Relaxed structures: Li2CdMn3O8

One point defect at a time was put into Li2CdMn3O8: Li vacancy; Mn vacancy; Mn interstitial. The perfect cell has 28 atoms. Its lattice was held, and the atoms relaxed.

A neutral Li vacancy in Li2CdMn3O8 (R-3m), 28-atom cell, spin-polarized, relaxed in PBE:
27
Lattice="-3.8708 -3.1941 -2.8974 0 0 5.7948 -5.7387 9.5829 2.8974" pbc="T T T"
O -3.843 -1.807 -1.331
O -2.065 -0.339 0
Cd -4.363 0.031 0
O -6.753 2.927 0
O -3.843 -1.807 1.331
O -4.877 1.862 1.333
O -4.804 4.612 1.333
Mn -1.971 -1.554 1.449
O -1.978 -0.231 2.897
Mn -0.035 0.043 2.897
Li -3.817 1.998 2.897
O -6.894 2.887 2.897
O -2.786 3.587 2.897
Li -5.863 4.477 2.897
O -7.702 6.705 2.897
Mn -1.971 -1.554 4.346
Mn -2.905 4.834 4.346
O -4.877 1.862 4.462
O -4.804 4.612 4.462
O -5.836 8.281 4.463
Li -0.035 0.043 5.795
Mn -4.84 3.237 5.795
O -2.927 3.547 5.795
Cd -5.317 6.444 5.795
O -7.615 6.813 5.795
O -5.836 8.281 7.126
Mn -2.905 4.834 7.244

A neutral Mn vacancy in Li2CdMn3O8 (R-3m), 28-atom cell, spin-polarized, relaxed in PBE:
{"group": "C2/m", "cell": {"a": 10.037, "b": 5.795, "c": 11.539, "beta": 106.85}, "sites": [["Cd", "4i", 0.2483, 0, 0.7474], ["Li", "4i", 0.0473, 0, 0.1394], ["Li", "4i", 0.0494, 0.5, 0.641], ["Mn", "2b", 0, 0.5, 0], ["Mn", "4e", 0.25, 0.25, 0], ["Mn", "4f", 0.25, 0.25, 0.5], ["O", "4i", 0.1363, 0.5, 0.9091], ["O", "4i", 0.141, 0.5, 0.4079], ["O", "4i", 0.1423, 0, 0.4187], ["O", "4i", 0.1485, 0, 0.9068], ["O", "8j", 0.1216, 0.2708, 0.0936], ["O", "8j", 0.1567, 0.2624, 0.6071]]}

A neutral Mn interstitial in Li2CdMn3O8 (R-3m), 28-atom cell, spin-polarized, relaxed in PBE:
{"group": "C2", "cell": {"a": 10.037, "b": 5.795, "c": 11.539, "beta": 106.85}, "sites": [["Cd", "2a", 0, 0.7519, 0], ["Cd", "2b", 0, 0.2524, 0.5], ["Li", "4c", 0.1789, 0.7524, 0.5605], ["Li", "4c", 0.2467, 0.7524, 0.7792], ["Mn", "2a", 0, 0.2517, 0], ["Mn", "4c", 0.0115, 0.9997, 0.2544], ["Mn", "4c", 0.0115, 0.5051, 0.2544], ["Mn", "4c", 0.2425, 0.2524, 0.7555], ["O", "4c", 0.0842, 0.2524, 0.8525], ["O", "4c", 0.0897, 0.7524, 0.8398], ["O", "4c", 0.1117, 0.7525, 0.3532], ["O", "4c", 0.1169, 0.2524, 0.3491], ["O", "4c", 0.1239, 0.0156, 0.6587], ["O", "4c", 0.124, 0.4893, 0.6587], ["O", "4c", 0.1331, 0.9926, 0.151], ["O", "4c", 0.1332, 0.5123, 0.1511]]}
